Relaxed structures: In3Ga2Te3Se2

The amount of Br in In3Ga2Te3Se2 was varied, by putting it in place of one Se atom in cells of 30 and 20 atoms. In each cell the atoms and the lattice relaxed.

Br substituting for Se in In3Ga2Te3Se2 (C2/m), 16.7% Br, relaxed in PBE (VASP):
30
Lattice="-6.7864 0 6.8327 6.7301 0 6.7763 -6.7583 9.0728 0.0282" pbc="T T T"
In -2.101 3.043 0.59
Ga 0.509 0 2.079
Te -6.129 6.066 2.09
Te 3.285 0 3.358
Te -3.4 3.012 3.437
In -3.353 6.044 3.37
Te -0.692 0 4.783
Te -0.641 6.056 4.757
Ga -0.698 3.035 4.891
Ga -7.456 6.037 4.919
Br -4.757 0 6.154
In 2.081 0 6.229
Se 2.004 2.993 6.158
Se -4.754 6.08 6.186
In -4.672 3.225 6.254
Se 4.746 0 7.418
In -2.13 6.029 7.395
In -2.038 0 7.502
Se -2.083 3.037 7.458
Se -8.841 6.036 7.486
Ga 0.644 3.029 8.708
Ga -6.114 6.044 8.736
Te 0.645 0 8.948
Te -6.157 3.007 8.895
In 3.483 0 9.966
In -3.381 3.029 10.175
Te -3.428 6.06 10.242
Ga -0.872 0 11.581
Te -0.669 3.017 11.562
In -4.7 5.848 13.058

Br substituting for Se in In3Ga2Te3Se2 (C2/m), 25% Br, relaxed in PBE (VASP):
20
Lattice="6.7744 -3.004 -0.0099 -0.0158 2.9905 6.8237 -6.8116 -9.0964 0.0712" pbc="T T T"
Se 4.782 -3.028 0.618
In -2.171 -9.07 0.684
Se -2.06 -6.047 0.72
In -1.975 -3.047 0.693
Ga 0.686 0.008 1.888
Te 0.592 -9.067 2.141
Ga 0.455 -6.056 2.117
Te 0.687 -3.024 2.176
In 3.574 -3.026 3.175
In -3.399 -6.072 3.415
Te 3.281 -6.036 3.397
Te 3.371 -0.02 3.433
Te -0.697 -6.077 4.843
Ga -0.903 -3.059 4.842
Te -0.649 -0.064 4.793
Ga -0.69 -9.118 4.892
Se -4.82 -6.102 6.249
Br 2.016 -3.046 6.183
In 2.08 -6.203 6.284
In 2.104 0.101 6.267
